Relaxed structures: CdInAlO4

In CdInAlO4, one Al atom in 4 was replaced by Si, Ga or Sn. All runs used one cell of 28 atoms, in which the atoms and the lattice relaxed.

CdInAlO4 (R3m), relaxed in PBE (Quantum ESPRESSO):
{"group": "R3m", "cell": {"a": 3.353, "c": 27.234}, "sites": [["Al", "3a", 0, 0, 0.2159], ["Cd", "3a", 0, 0, 0.778], ["In", "3a", 0, 0, 0.9903], ["O", "3a", 0, 0, 0.1477], ["O", "3a", 0, 0, 0.2859], ["O", "3a", 0, 0, 0.6977], ["O", "3a", 0, 0, 0.8844]]}

Si substituting for Al in CdInAlO4 (R3m), 1 in 4, relaxed in PBE (Quantum ESPRESSO):
{"group": "R3m", "cell": {"a": 6.699, "c": 27.298}, "sites": [["Al", "9b", 0.1709, 0.3419, 0.0494], ["Cd", "3a", 0, 0, 0.2785], ["Cd", "9b", 0.0028, 0.5014, 0.2774], ["In", "3a", 0, 0, 0.49], ["In", "9b", 0.1671, 0.3342, 0.8243], ["O", "3a", 0, 0, 0.1977], ["O", "3a", 0, 0, 0.3846], ["O", "3a", 0, 0, 0.6519], ["O", "3a", 0, 0, 0.7834], ["O", "9b", 0.0006, 0.5003, 0.1966], ["O", "9b", 0.0054, 0.5027, 0.784], ["O", "9b", 0.0058, 0.5029, 0.6495], ["O", "9b", 0.0276, 0.5138, 0.3846], ["Si", "3a", 0, 0, 0.7165]]}

Ga substituting for Al in CdInAlO4 (R3m), 1 in 4, relaxed in PBE (Quantum ESPRESSO):
{"group": "R3m", "cell": {"a": 6.739, "c": 27.263}, "sites": [["Al", "9b", 0.1667, 0.3333, 0.6172], ["Cd", "3a", 0, 0, 0.7221], ["Cd", "9b", 0.0049, 0.5024, 0.7222], ["Ga", "3a", 0, 0, 0.2847], ["In", "3a", 0, 0, 0.5093], ["In", "9b", 0.0011, 0.5005, 0.5095], ["O", "3a", 0, 0, 0.2127], ["O", "3a", 0, 0, 0.3552], ["O", "3a", 0, 0, 0.6154], ["O", "3a", 0, 0, 0.8024], ["O", "9b", 0.0005, 0.5003, 0.8023], ["O", "9b", 0.0014, 0.5007, 0.2137], ["O", "9b", 0.0022, 0.5011, 0.3523], ["O", "9b", 0.0111, 0.5055, 0.6156]]}

Sn substituting for Al in CdInAlO4 (R3m), 1 in 4, relaxed in PBE (Quantum ESPRESSO):
{"group": "R3m", "cell": {"a": 6.799, "c": 27.575}, "sites": [["Al", "9b", 0.1679, 0.3358, 0.05], ["Cd", "3a", 0, 0, 0.279], ["Cd", "9b", 0.1742, 0.3484, 0.6097], ["In", "3a", 0, 0, 0.4901], ["In", "9b", 0.1688, 0.3377, 0.8258], ["O", "3a", 0, 0, 0.1984], ["O", "3a", 0, 0, 0.3853], ["O", "3a", 0, 0, 0.6406], ["O", "3a", 0, 0, 0.7884], ["O", "9b", 0.0002, 0.5001, 0.1967], ["O", "9b", 0.0008, 0.5004, 0.7858], ["O", "9b", 0.1679, 0.3359, 0.9825], ["O", "9b", 0.1756, 0.3512, 0.7176], ["Sn", "3a", 0, 0, 0.7141]]}
